Relaxed structures from a DFT study of interstitial Ti in Ta3N5 (Cmcm)

They can include metastable forms and reference structures, such as a clean host or a free molecule. Learned potentials proposed many of the starting structures, and made any amorphous part.

A periodic cell (N50Ta30Ti, charge +3, net moment 1 μB), relaxed in HSE06:
81
Lattice="0 -10.2616 0 0 0 10.2984 -9.6807 -5.1308 0" pbc="T T T"
Ta -7.741 -11.642 0.605
Ta -3.873 -11.639 0.608
Ta -5.766 -6.548 0.554
Ta -1.932 -6.515 0.615
Ta -0.041 -1.416 0.557
N -9.676 -12.277 0.754
N -5.815 -12.269 0.751
N -3.86 -7.106 0.767
N -1.952 -1.966 0.769
N -7.744 -6.97 0.892
N -7.739 -9.768 1.17
N -3.881 -9.785 1.206
N -1.934 -4.656 1.201
N -9.375 -14.944 1.266
N -6.104 -4.676 1.261
Ta -9.668 -13.334 2.565
Ta -5.832 -13.332 2.567
N -7.749 -12.573 2.568
Ta -7.764 -8.323 2.566
Ta -3.886 -8.257 2.567
N -1.929 -7.588 2.566
N -5.818 -7.545 2.567
Ti -7.733 -5.436 2.574
Ta -1.949 -3.133 2.565
N -3.889 -2.477 2.565
N 0.001 -2.448 2.568
N -9.373 -14.947 3.869
N -3.877 -9.787 3.933
N -6.106 -4.68 3.872
N -1.924 -4.656 3.933
N -7.734 -9.77 3.966
N -7.744 -6.973 4.249
N -9.677 -12.281 4.378
N -5.816 -12.273 4.383
N -3.858 -7.104 4.364
N -1.953 -1.969 4.364
Ta -7.743 -11.644 4.533
Ta -3.874 -11.642 4.526
Ta -1.933 -6.513 4.524
Ta -5.765 -6.549 4.582
Ta -0.043 -1.418 4.578
Ta -9.662 -14.01 5.772
Ta -7.742 -8.918 5.786
Ta -3.855 -8.914 5.761
Ta -1.946 -3.786 5.763
Ta -5.818 -3.746 5.77
N -7.739 -13.374 5.918
N -9.662 -8.25 5.88
N -1.922 -8.301 5.893
N -5.815 -8.248 5.884
N -3.874 -3.174 5.894
N -3.891 -10.758 6.361
N -7.75 -10.725 6.387
N -5.711 -5.597 6.356
N -1.915 -5.628 6.365
N -0.09 -0.47 6.352
N -9.669 -13.02 7.719
N -5.805 -13.009 7.715
Ta -7.728 -12.282 7.716
Ta -3.847 -12.289 7.717
N -7.738 -7.784 7.718
N -3.865 -7.845 7.719
Ta -1.934 -7.156 7.718
Ta -5.779 -7.12 7.716
N -1.925 -2.714 7.716
Ta 0 -1.99 7.717
N -3.887 -10.759 9.067
N -7.745 -10.724 9.05
N -5.715 -5.598 9.076
N -1.909 -5.627 9.069
N -0.085 -0.47 9.079
N -7.739 -13.374 9.516
N -1.924 -8.303 9.544
N -3.876 -3.171 9.541
Ta -7.743 -8.916 9.64
N -9.663 -8.249 9.554
N -5.816 -8.247 9.551
Ta -9.666 -14.008 9.658
Ta -3.856 -8.915 9.671
Ta -1.948 -3.784 9.667
Ta -5.822 -3.748 9.664

A periodic cell (N50Ta30Ti, charge +2, net moment 2 μB), relaxed in HSE06:
81
Lattice="0 -10.2616 0 0 0 10.2984 -9.6807 -5.1308 0" pbc="T T T"
Ta -7.75 -11.65 0.607
Ta -3.873 -11.656 0.609
Ta -5.788 -6.544 0.584
Ta -1.951 -6.524 0.615
Ta -0.032 -1.414 0.582
N -5.823 -12.269 0.748
N -3.872 -7.126 0.757
N -0.008 -7.141 0.751
N -1.955 -1.983 0.766
N -7.752 -6.974 0.905
N -7.749 -9.778 1.17
N -3.868 -9.804 1.2
N -1.965 -4.67 1.199
N -9.464 -14.936 1.255
N -6.048 -4.673 1.252
Ta -5.833 -13.33 2.565
N -7.76 -12.591 2.567
Ta -7.769 -8.303 2.565
Ta -3.895 -8.288 2.565
Ta -0.012 -8.195 2.566
N -5.792 -7.644 2.566
N -1.942 -7.565 2.565
Ti -7.763 -5.311 2.577
Ta -1.955 -3.153 2.566
N -3.898 -2.463 2.566
N -0.034 -2.538 2.568
N -9.459 -14.938 3.882
N -3.864 -9.804 3.934
N -6.048 -4.677 3.882
N -1.959 -4.671 3.938
N -7.741 -9.78 3.965
N -7.754 -6.98 4.236
N -5.824 -12.271 4.385
N -3.872 -7.127 4.374
N -0.009 -7.142 4.38
N -1.959 -1.985 4.368
Ta -7.753 -11.652 4.532
Ta -3.876 -11.655 4.527
Ta -1.953 -6.525 4.523
Ta -5.789 -6.547 4.553
Ta -0.036 -1.418 4.554
Ta -7.751 -8.936 5.781
Ta -3.873 -8.92 5.76
Ta -0.002 -8.896 5.768
Ta -5.821 -3.765 5.766
Ta -1.948 -3.791 5.763
N -7.749 -13.394 5.913
N -9.67 -8.269 5.882
N -5.827 -8.269 5.885
N -1.935 -8.312 5.898
N -3.882 -3.185 5.898
N -3.907 -10.768 6.365
N -7.76 -10.74 6.388
N -5.746 -5.618 6.352
N -1.92 -5.635 6.367
N -0.076 -0.488 6.35
N -5.813 -13.015 7.716
Ta -7.739 -12.302 7.717
Ta -3.858 -12.295 7.718
N -3.876 -7.854 7.717
N 0.001 -7.89 7.718
N -7.746 -7.802 7.718
Ta -1.94 -7.164 7.717
Ta -5.796 -7.139 7.716
N -1.934 -2.719 7.718
Ta 0 -2.009 7.718
N -7.752 -10.741 9.046
N -3.9 -10.767 9.067
N -5.746 -5.618 9.079
N -1.915 -5.635 9.065
N -0.065 -0.488 9.082
N -7.749 -13.393 9.521
N -1.935 -8.312 9.538
N -3.882 -3.184 9.538
Ta -7.752 -8.936 9.643
N -9.671 -8.269 9.552
N -5.829 -8.267 9.551
Ta -3.875 -8.917 9.67
Ta -0.003 -8.893 9.663
Ta -5.822 -3.766 9.664
Ta -1.95 -3.791 9.668

A periodic cell (N50Ta30Ti, charge +1, net moment 1 μB), relaxed in HSE06:
81
Lattice="0 -10.2616 0 0 0 10.2984 -9.6807 -5.1308 0" pbc="T T T"
Ta -7.74 -11.61 0.599
Ta -3.879 -11.649 0.626
Ta -5.78 -6.535 0.569
Ta -1.932 -6.523 0.624
Ta -0.027 -1.407 0.577
N -9.672 -12.27 0.741
N -5.827 -12.247 0.742
N -3.853 -7.125 0.758
N -1.953 -1.974 0.767
N -7.739 -6.983 0.869
N -7.739 -9.756 1.171
N -3.864 -9.794 1.205
N -6.008 -4.67 1.239
N -1.954 -4.664 1.2
N -9.43 -14.937 1.254
Ta -9.633 -13.326 2.565
Ta -5.905 -13.334 2.564
N -7.767 -12.488 2.563
Ta -3.883 -8.267 2.566
Ta -7.78 -8.245 2.569
N -5.782 -7.609 2.568
N -1.913 -7.557 2.566
Ti -7.707 -5.346 2.584
Ta -1.97 -3.141 2.566
N -3.905 -2.46 2.566
N -0.042 -2.515 2.57
N -9.43 -14.938 3.882
N -3.862 -9.795 3.931
N -5.998 -4.672 3.893
N -1.952 -4.665 3.937
N -7.746 -9.762 3.959
N -7.739 -6.985 4.272
N -9.673 -12.273 4.39
N -5.83 -12.247 4.389
N -3.853 -7.124 4.375
N -1.956 -1.974 4.367
Ta -7.744 -11.614 4.544
Ta -3.884 -11.65 4.511
Ta -1.935 -6.523 4.513
Ta -5.779 -6.535 4.571
Ta -0.034 -1.409 4.559
Ta -9.662 -14.02 5.766
Ta -7.739 -8.909 5.756
Ta -3.856 -8.914 5.759
Ta -5.807 -3.766 5.756
Ta -1.944 -3.788 5.761
N -7.736 -13.391 5.921
N -9.669 -8.26 5.886
N -5.808 -8.275 5.899
N -1.917 -8.309 5.896
N -3.875 -3.179 5.892
N -3.888 -10.764 6.359
N -7.746 -10.714 6.393
N -5.761 -5.609 6.372
N -1.909 -5.63 6.365
N -0.065 -0.482 6.353
N -9.668 -13.006 7.717
N -5.799 -12.987 7.715
Ta -7.722 -12.286 7.714
Ta -3.855 -12.284 7.718
N -7.744 -7.779 7.718
N -3.855 -7.849 7.718
Ta -1.925 -7.156 7.717
Ta -9.674 -7.14 7.718
Ta -5.792 -7.147 7.718
N -1.933 -2.72 7.718
N -7.75 -10.719 9.039
N -3.882 -10.763 9.072
N -5.754 -5.61 9.065
N -1.911 -5.63 9.066
N -0.058 -0.48 9.081
N -7.735 -13.386 9.51
N -9.669 -8.262 9.549
N -5.81 -8.273 9.537
N -1.918 -8.308 9.54
N -3.874 -3.178 9.543
Ta -9.663 -14.014 9.663
Ta -7.741 -8.915 9.661
Ta -3.859 -8.912 9.671
Ta -5.81 -3.763 9.672
Ta -1.945 -3.787 9.671

A periodic cell (N50Ta30Ti), relaxed in HSE06:
81
Lattice="0 -10.2616 0 0 0 10.2984 -9.6807 -5.1308 0" pbc="T T T"
Ta -3.874 -11.66 0.631
Ta -7.739 -11.606 0.593
Ta -5.782 -6.525 0.595
Ta -1.929 -6.526 0.635
Ta -0.016 -1.396 0.593
N -9.666 -12.248 0.737
N -5.826 -12.249 0.733
N -3.854 -7.128 0.754
N -1.952 -1.976 0.773
N -7.739 -6.965 0.89
N -7.731 -9.751 1.159
N -3.845 -9.803 1.203
N -6.027 -4.666 1.245
N -1.969 -4.668 1.198
N -9.453 -14.925 1.252
Ta -9.582 -13.321 2.566
Ta -5.918 -13.332 2.563
N -7.748 -12.445 2.557
Ta -3.863 -8.285 2.568
Ta -7.758 -8.244 2.561
N -5.757 -7.658 2.561
N -1.909 -7.553 2.565
Ti -7.78 -5.309 2.633
Ta -1.962 -3.147 2.57
N -0.038 -2.592 2.559
N -3.916 -2.46 2.563
N -9.462 -14.915 3.893
N -7.725 -9.759 3.949
N -3.846 -9.803 3.933
N -6.029 -4.665 3.893
N -1.973 -4.667 3.939
N -7.74 -6.981 4.255
N -9.665 -12.231 4.387
N -5.828 -12.244 4.394
N -3.853 -7.132 4.378
N -1.955 -1.976 4.358
Ta -3.88 -11.659 4.509
Ta -5.787 -6.532 4.547
Ta -1.929 -6.525 4.501
Ta -7.741 -11.606 4.557
Ta -0.019 -1.405 4.552
Ta -9.676 -14.039 5.745
Ta -7.74 -8.898 5.727
Ta -3.861 -8.912 5.758
Ta -5.812 -3.77 5.752
Ta -1.941 -3.789 5.765
N -7.742 -13.39 5.917
N -9.672 -8.279 5.9
N -5.805 -8.277 5.905
N -1.916 -8.312 5.891
N -3.879 -3.183 5.89
N -3.893 -10.766 6.361
N -7.745 -10.702 6.392
N -5.764 -5.615 6.366
N -1.909 -5.631 6.365
N -0.028 -0.487 6.37
N -9.671 -12.993 7.721
N -5.805 -12.991 7.716
Ta -7.734 -12.284 7.709
Ta -3.86 -12.282 7.718
N -3.852 -7.853 7.719
N -7.738 -7.774 7.722
Ta -1.919 -7.153 7.72
Ta -9.667 -7.149 7.717
Ta -5.791 -7.148 7.717
N -1.943 -2.719 7.718
N -7.745 -10.713 9.027
N -3.892 -10.764 9.071
N -5.751 -5.613 9.076
N -1.907 -5.63 9.066
N -0.047 -0.486 9.079
N -7.74 -13.384 9.508
N -9.671 -8.272 9.547
N -5.809 -8.273 9.542
N -1.919 -8.311 9.543
N -3.878 -3.181 9.546
Ta -9.672 -14.025 9.669
Ta -7.743 -8.914 9.652
Ta -3.866 -8.912 9.674
Ta -5.815 -3.762 9.668
Ta -1.942 -3.787 9.673

A periodic cell (N50Ta30Ti, charge +2), relaxed in HSE06:
81
Lattice="0 -10.2616 0 0 0 10.2984 -9.6807 -5.1308 0" pbc="T T T"
Ta -5.771 -6.545 0.533
Ta -0.043 -1.416 0.549
Ta -7.742 -11.612 0.6
Ta -3.89 -11.64 0.623
Ta -1.923 -6.519 0.623
N -9.672 -12.28 0.755
N -5.826 -12.254 0.753
N -3.857 -7.109 0.764
N -7.741 -7.002 0.822
N -1.959 -1.967 0.77
N -7.739 -9.761 1.177
N -3.893 -9.781 1.209
N -6.06 -4.682 1.241
N -1.932 -4.656 1.206
N -9.369 -14.957 1.255
Ta -9.62 -13.364 2.565
Ta -5.896 -13.358 2.567
N -7.759 -12.542 2.567
Ta -7.779 -8.258 2.57
Ta -3.885 -8.231 2.564
N -1.921 -7.597 2.565
N -5.836 -7.472 2.568
Ti -7.671 -5.561 2.575
Ta -1.969 -3.119 2.566
N -3.907 -2.49 2.567
N -0.008 -2.406 2.571
N -9.374 -14.959 3.881
N -3.89 -9.781 3.924
N -6.053 -4.684 3.892
N -1.924 -4.657 3.931
N -7.747 -9.767 3.958
N -7.741 -6.999 4.315
N -9.673 -12.282 4.377
N -5.827 -12.256 4.382
N -3.856 -7.109 4.367
N -1.962 -1.967 4.365
Ta -7.744 -11.619 4.54
Ta -3.892 -11.639 4.515
Ta -1.924 -6.519 4.513
Ta -5.768 -6.542 4.604
Ta -0.049 -1.418 4.587
Ta -9.653 -14.017 5.763
Ta -7.741 -8.897 5.757
Ta -3.845 -8.916 5.76
Ta -5.818 -3.752 5.763
Ta -1.953 -3.788 5.761
N -7.737 -13.383 5.924
N -9.675 -8.257 5.886
N -5.801 -8.262 5.899
N -1.914 -8.304 5.89
N -3.879 -3.174 5.889
N -3.882 -10.761 6.357
N -7.746 -10.711 6.387
N -5.727 -5.595 6.377
N -1.916 -5.631 6.36
N -0.089 -0.472 6.362
N -9.666 -13.012 7.719
N -5.802 -12.989 7.714
Ta -7.725 -12.272 7.714
Ta -3.854 -12.287 7.719
N -7.742 -7.774 7.718
N -3.852 -7.849 7.717
Ta -1.924 -7.158 7.716
Ta -5.783 -7.14 7.718
N -1.935 -2.725 7.717
Ta -0.001 -2.004 7.717
N -7.752 -10.715 9.05
N -3.877 -10.76 9.074
N -5.731 -5.596 9.056
N -1.914 -5.632 9.07
N -0.089 -0.472 9.072
N -7.735 -13.379 9.508
N -9.677 -8.256 9.547
N -5.804 -8.261 9.534
N -1.916 -8.305 9.547
N -3.88 -3.172 9.545
Ta -9.655 -14.013 9.663
Ta -7.744 -8.9 9.668
Ta -3.847 -8.913 9.669
Ta -5.822 -3.755 9.674
Ta -1.957 -3.789 9.67

A periodic cell (N50Ta30Ti, charge +4), relaxed in DD-RSH-CAM:
81
Lattice="0 -10.2616 0 0 0 10.2984 -9.6807 -5.1308 0" pbc="T T T"
Ta -7.749 -11.675 0.607
Ta -3.87 -11.651 0.602
Ta -5.77 -6.555 0.587
Ta -1.952 -6.521 0.609
Ta -0.053 -1.421 0.581
N -5.82 -12.283 0.749
N -0.008 -7.158 0.75
N -3.871 -7.106 0.767
N -1.955 -1.968 0.77
N -7.747 -9.774 1.134
N -7.754 -6.846 1.09
N -3.87 -9.798 1.192
N -1.96 -4.666 1.191
N -9.379 -14.942 1.285
N -6.125 -4.678 1.28
Ta -5.8 -13.325 2.561
N -7.757 -12.643 2.565
Ta -7.781 -8.398 2.562
Ta -3.896 -8.301 2.564
Ta -0.036 -8.192 2.56
N -5.791 -7.649 2.569
N -1.943 -7.57 2.565
Ti -7.755 -5.365 2.602
Ta -1.953 -3.172 2.565
N -0.035 -2.554 2.571
N -3.889 -2.466 2.565
N -9.359 -14.949 3.846
N -6.147 -4.686 3.846
N -3.867 -9.798 3.942
N -1.95 -4.666 3.946
N -7.734 -9.774 4.003
N -7.755 -6.85 4.058
N -5.822 -12.293 4.382
N -0.008 -7.167 4.378
N -3.868 -7.105 4.363
N -1.96 -1.971 4.364
Ta -7.751 -11.679 4.527
Ta -3.875 -11.651 4.531
Ta -1.951 -6.523 4.527
Ta -5.764 -6.563 4.555
Ta -0.062 -1.428 4.559
Ta -7.753 -8.98 5.842
Ta -3.883 -8.922 5.763
Ta -0.002 -8.882 5.777
Ta -5.821 -3.751 5.777
Ta -1.941 -3.794 5.768
N -7.749 -13.383 5.905
N -1.944 -8.308 5.897
N -9.642 -8.243 5.851
N -5.855 -8.24 5.855
N -3.874 -3.182 5.898
N -5.73 -5.608 6.335
N -0.091 -0.48 6.335
N -7.767 -10.771 6.401
N -3.922 -10.763 6.366
N -1.907 -5.633 6.37
N -5.811 -13.041 7.713
Ta -7.741 -12.329 7.716
Ta -3.851 -12.295 7.718
N -0.004 -7.917 7.715
N -7.748 -7.814 7.718
N -3.9 -7.84 7.717
Ta -1.955 -7.163 7.717
Ta -5.797 -7.107 7.718
N -1.914 -2.708 7.716
Ta -0.002 -1.979 7.719
N -7.753 -10.772 9.032
N -3.914 -10.761 9.062
N -5.735 -5.608 9.096
N -1.905 -5.631 9.062
N -0.077 -0.48 9.097
N -7.749 -13.385 9.528
N -1.946 -8.31 9.539
N -3.873 -3.178 9.536
Ta -7.752 -8.979 9.582
N -9.643 -8.244 9.581
N -5.858 -8.241 9.58
Ta -3.886 -8.918 9.669
Ta -0.006 -8.881 9.658
Ta -5.823 -3.753 9.66
Ta -1.941 -3.791 9.664

A periodic cell (N50Ta30Ti, charge +3, net moment 1 μB), relaxed in DD-RSH-CAM:
81
Lattice="0 -10.2616 0 0 0 10.2984 -9.6807 -5.1308 0" pbc="T T T"
Ta -7.74 -11.645 0.606
Ta -3.872 -11.639 0.609
Ta -5.767 -6.548 0.555
Ta -1.932 -6.515 0.616
Ta -0.04 -1.416 0.558
N -9.677 -12.278 0.755
N -5.814 -12.27 0.752
N -3.86 -7.107 0.769
N -1.951 -1.967 0.77
N -7.744 -6.971 0.896
N -7.739 -9.771 1.169
N -3.881 -9.785 1.205
N -1.934 -4.657 1.2
N -9.378 -14.944 1.267
N -6.104 -4.677 1.261
Ta -9.671 -13.335 2.565
Ta -5.829 -13.334 2.567
N -7.749 -12.578 2.568
Ta -7.764 -8.33 2.566
Ta -3.887 -8.26 2.567
N -9.679 -7.583 2.568
N -1.931 -7.589 2.566
N -5.819 -7.548 2.567
Ti -7.734 -5.429 2.574
Ta -1.949 -3.135 2.565
N -3.887 -2.478 2.565
N -9.375 -14.947 3.869
N -3.876 -9.787 3.933
N -6.106 -4.681 3.871
N -1.923 -4.656 3.934
N -7.733 -9.772 3.967
N -7.744 -6.975 4.245
N -9.678 -12.282 4.377
N -5.816 -12.274 4.382
N -3.858 -7.104 4.362
N -1.953 -1.97 4.363
Ta -7.743 -11.646 4.532
Ta -3.873 -11.642 4.525
Ta -1.934 -6.513 4.523
Ta -5.765 -6.549 4.581
Ta -0.042 -1.418 4.577
Ta -9.663 -14.009 5.773
Ta -7.742 -8.918 5.787
Ta -3.855 -8.913 5.763
Ta -1.946 -3.785 5.764
Ta -5.818 -3.746 5.771
N -7.739 -13.374 5.92
N -1.922 -8.299 5.895
N -9.662 -8.249 5.881
N -5.815 -8.247 5.885
N -3.874 -3.173 5.895
N -3.891 -10.757 6.36
N -7.75 -10.725 6.386
N -5.711 -5.596 6.355
N -1.916 -5.627 6.364
N -0.091 -0.469 6.351
N -9.669 -13.018 7.719
N -5.805 -13.008 7.715
Ta -7.727 -12.28 7.717
Ta -3.846 -12.286 7.717
N -7.737 -7.783 7.718
N -3.865 -7.843 7.719
Ta -1.934 -7.153 7.718
Ta -9.68 -7.119 7.717
Ta -5.778 -7.118 7.716
N -1.925 -2.712 7.716
N -3.887 -10.758 9.067
N -7.745 -10.724 9.051
N -5.715 -5.597 9.076
N -1.91 -5.626 9.069
N -0.085 -0.469 9.08
N -7.739 -13.374 9.515
N -1.924 -8.301 9.543
N -3.875 -3.17 9.54
Ta -7.743 -8.916 9.639
N -9.663 -8.248 9.553
N -5.816 -8.245 9.551
Ta -9.667 -14.007 9.657
Ta -3.857 -8.915 9.669
Ta -1.949 -3.783 9.666
Ta -5.822 -3.748 9.663

A periodic cell (N50Ta30Ti, charge +2, net moment 2 μB), relaxed in DD-RSH-CAM:
81
Lattice="0 -10.2616 0 0 0 10.2984 -9.6807 -5.1308 0" pbc="T T T"
Ta -7.749 -11.653 0.611
Ta -3.871 -11.653 0.608
Ta -5.787 -6.546 0.581
Ta -1.951 -6.522 0.613
Ta -0.033 -1.414 0.58
N -5.821 -12.27 0.749
N -3.871 -7.127 0.759
N -0.009 -7.142 0.752
N -1.955 -1.985 0.765
N -7.753 -6.98 0.904
N -7.75 -9.781 1.172
N -3.867 -9.803 1.2
N -6.03 -4.675 1.25
N -1.964 -4.67 1.198
N -9.478 -14.937 1.254
Ta -5.815 -13.33 2.565
N -7.759 -12.614 2.566
Ta -7.769 -8.307 2.565
Ta -3.899 -8.291 2.566
Ta -0.028 -8.194 2.566
N -5.792 -7.648 2.567
N -1.946 -7.564 2.566
Ti -7.759 -5.282 2.574
Ta -1.95 -3.156 2.566
N -3.891 -2.459 2.566
N -0.034 -2.537 2.568
N -9.474 -14.938 3.882
N -3.861 -9.804 3.936
N -6.029 -4.678 3.883
N -1.959 -4.67 3.938
N -7.742 -9.782 3.965
N -7.753 -6.985 4.235
N -5.823 -12.273 4.382
N -3.872 -7.127 4.373
N -0.01 -7.144 4.378
N -1.958 -1.987 4.368
Ta -7.752 -11.654 4.528
Ta -3.873 -11.654 4.528
Ta -1.954 -6.522 4.525
Ta -5.789 -6.546 4.555
Ta -0.036 -1.416 4.556
Ta -7.752 -8.941 5.784
Ta -3.876 -8.918 5.761
Ta -0.004 -8.896 5.769
Ta -5.819 -3.764 5.767
Ta -1.947 -3.791 5.763
N -7.75 -13.396 5.912
N -9.668 -8.269 5.885
N -5.829 -8.27 5.889
N -1.936 -8.309 5.9
N -3.88 -3.183 5.899
N -3.903 -10.766 6.364
N -7.761 -10.745 6.386
N -5.753 -5.616 6.353
N -1.924 -5.633 6.367
N -0.072 -0.487 6.351
N -5.814 -13.011 7.716
Ta -7.739 -12.303 7.717
Ta -3.858 -12.293 7.717
N -0.001 -7.886 7.717
N -7.748 -7.803 7.719
N -3.878 -7.85 7.718
Ta -1.943 -7.161 7.718
Ta -5.799 -7.139 7.717
N -1.935 -2.715 7.717
Ta 0.001 -2.009 7.719
N -7.752 -10.746 9.047
N -3.896 -10.765 9.066
N -5.752 -5.616 9.08
N -1.919 -5.633 9.065
N -0.062 -0.486 9.082
N -7.75 -13.395 9.522
N -9.669 -8.27 9.55
N -5.831 -8.27 9.549
N -1.938 -8.31 9.537
N -3.88 -3.181 9.536
Ta -7.753 -8.942 9.643
Ta -3.878 -8.916 9.67
Ta -0.006 -8.892 9.661
Ta -5.821 -3.763 9.661
Ta -1.948 -3.789 9.667

A periodic cell (N50Ta30Ti, charge +1, net moment 1 μB), relaxed in DD-RSH-CAM:
81
Lattice="0 -10.2616 0 0 0 10.2984 -9.6807 -5.1308 0" pbc="T T T"
Ta -7.739 -11.615 0.602
Ta -3.875 -11.647 0.625
Ta -5.78 -6.535 0.57
Ta -1.935 -6.521 0.624
Ta -0.025 -1.406 0.579
N -9.675 -12.272 0.742
N -5.825 -12.246 0.744
N -3.855 -7.124 0.759
N -1.95 -1.973 0.766
N -7.739 -6.986 0.877
N -7.738 -9.762 1.172
N -3.863 -9.794 1.204
N -6.009 -4.669 1.241
N -1.953 -4.663 1.199
N -9.434 -14.937 1.254
Ta -9.647 -13.326 2.564
Ta -5.892 -13.33 2.564
N -7.769 -12.504 2.563
Ta -7.782 -8.254 2.569
Ta -3.888 -8.269 2.566
N -5.784 -7.62 2.569
N -1.915 -7.552 2.566
Ti -7.708 -5.329 2.581
Ta -1.968 -3.142 2.566
N -3.899 -2.453 2.566
N -0.042 -2.518 2.571
N -9.435 -14.938 3.881
N -3.861 -9.794 3.932
N -6 -4.67 3.89
N -1.952 -4.664 3.938
N -7.749 -9.768 3.958
N -7.74 -6.986 4.263
N -9.676 -12.277 4.389
N -5.828 -12.246 4.388
N -3.854 -7.124 4.374
N -1.954 -1.974 4.368
Ta -7.744 -11.62 4.541
Ta -3.881 -11.647 4.513
Ta -1.937 -6.522 4.513
Ta -5.779 -6.534 4.571
Ta -0.033 -1.408 4.558
Ta -9.662 -14.019 5.768
Ta -7.739 -8.913 5.756
Ta -3.856 -8.912 5.761
Ta -5.805 -3.768 5.755
Ta -1.943 -3.786 5.761
N -7.735 -13.392 5.922
N -9.667 -8.257 5.885
N -5.81 -8.274 5.899
N -1.918 -8.306 5.897
N -3.873 -3.178 5.893
N -3.886 -10.761 6.361
N -7.745 -10.716 6.391
N -5.765 -5.609 6.372
N -1.91 -5.627 6.366
N -0.066 -0.481 6.351
N -9.668 -13.006 7.717
N -5.798 -12.986 7.715
Ta -7.719 -12.286 7.714
Ta -3.853 -12.281 7.718
N -7.744 -7.782 7.719
N -3.855 -7.848 7.719
Ta -1.926 -7.153 7.717
Ta -9.671 -7.138 7.718
Ta -5.795 -7.147 7.718
N -1.931 -2.717 7.718
N -7.751 -10.722 9.041
N -3.879 -10.761 9.071
N -5.758 -5.61 9.066
N -1.914 -5.628 9.065
N -0.057 -0.479 9.083
N -7.734 -13.387 9.509
N -9.666 -8.259 9.549
N -5.811 -8.273 9.538
N -1.918 -8.306 9.539
N -3.873 -3.176 9.542
Ta -9.664 -14.012 9.66
Ta -7.741 -8.919 9.661
Ta -3.86 -8.91 9.67
Ta -5.808 -3.764 9.673
Ta -1.945 -3.787 9.67

A periodic cell (N50Ta30Ti), relaxed in DD-RSH-CAM:
81
Lattice="0 -10.2616 0 0 0 10.2984 -9.6807 -5.1308 0" pbc="T T T"
Ta -3.872 -11.659 0.631
Ta -7.739 -11.61 0.598
Ta -5.783 -6.525 0.594
Ta -1.931 -6.525 0.634
Ta -0.015 -1.398 0.593
N -9.67 -12.25 0.741
N -5.825 -12.248 0.735
N -3.857 -7.128 0.755
N -1.951 -1.973 0.774
N -7.739 -6.963 0.892
N -7.731 -9.753 1.16
N -3.846 -9.803 1.203
N -6.041 -4.666 1.248
N -1.967 -4.668 1.198
N -9.437 -14.927 1.256
Ta -9.591 -13.323 2.568
Ta -5.917 -13.333 2.563
N -7.752 -12.459 2.555
Ta -3.866 -8.286 2.569
Ta -7.76 -8.25 2.563
N -5.759 -7.659 2.56
N -1.91 -7.553 2.565
Ti -7.778 -5.329 2.636
Ta -1.962 -3.146 2.57
N -0.038 -2.592 2.558
N -3.918 -2.466 2.562
N -9.444 -14.917 3.89
N -7.728 -9.766 3.942
N -3.848 -9.804 3.934
N -6.045 -4.665 3.891
N -1.973 -4.665 3.939
N -7.74 -6.976 4.253
N -9.67 -12.23 4.383
N -5.826 -12.242 4.391
N -3.856 -7.131 4.377
N -1.953 -1.974 4.357
Ta -3.878 -11.658 4.51
Ta -5.786 -6.532 4.55
Ta -1.932 -6.521 4.502
Ta -7.741 -11.615 4.553
Ta -0.019 -1.408 4.557
Ta -9.675 -14.039 5.742
Ta -7.74 -8.888 5.714
Ta -5.812 -3.771 5.749
Ta -3.858 -8.911 5.762
Ta -1.943 -3.787 5.77
N -7.741 -13.39 5.917
N -9.674 -8.278 5.902
N -5.803 -8.276 5.904
N -1.915 -8.31 5.892
N -3.88 -3.182 5.89
N -3.893 -10.764 6.361
N -7.744 -10.697 6.385
N -5.758 -5.614 6.368
N -1.907 -5.629 6.366
N -0.033 -0.486 6.372
N -9.669 -12.995 7.721
N -5.805 -12.992 7.716
Ta -7.733 -12.276 7.705
Ta -3.86 -12.28 7.718
N -3.849 -7.852 7.72
N -7.736 -7.776 7.725
Ta -9.663 -7.147 7.717
Ta -5.79 -7.146 7.715
Ta -1.916 -7.15 7.721
N -1.942 -2.719 7.719
N -7.746 -10.712 9.029
N -3.891 -10.764 9.071
N -5.747 -5.614 9.075
N -1.907 -5.628 9.067
N -0.051 -0.486 9.081
N -7.739 -13.379 9.505
N -9.671 -8.27 9.549
N -5.807 -8.27 9.544
N -1.916 -8.31 9.541
N -3.879 -3.179 9.546
Ta -9.67 -14.026 9.669
Ta -7.743 -8.913 9.653
Ta -3.863 -8.911 9.671
Ta -5.816 -3.764 9.669
Ta -1.945 -3.783 9.671
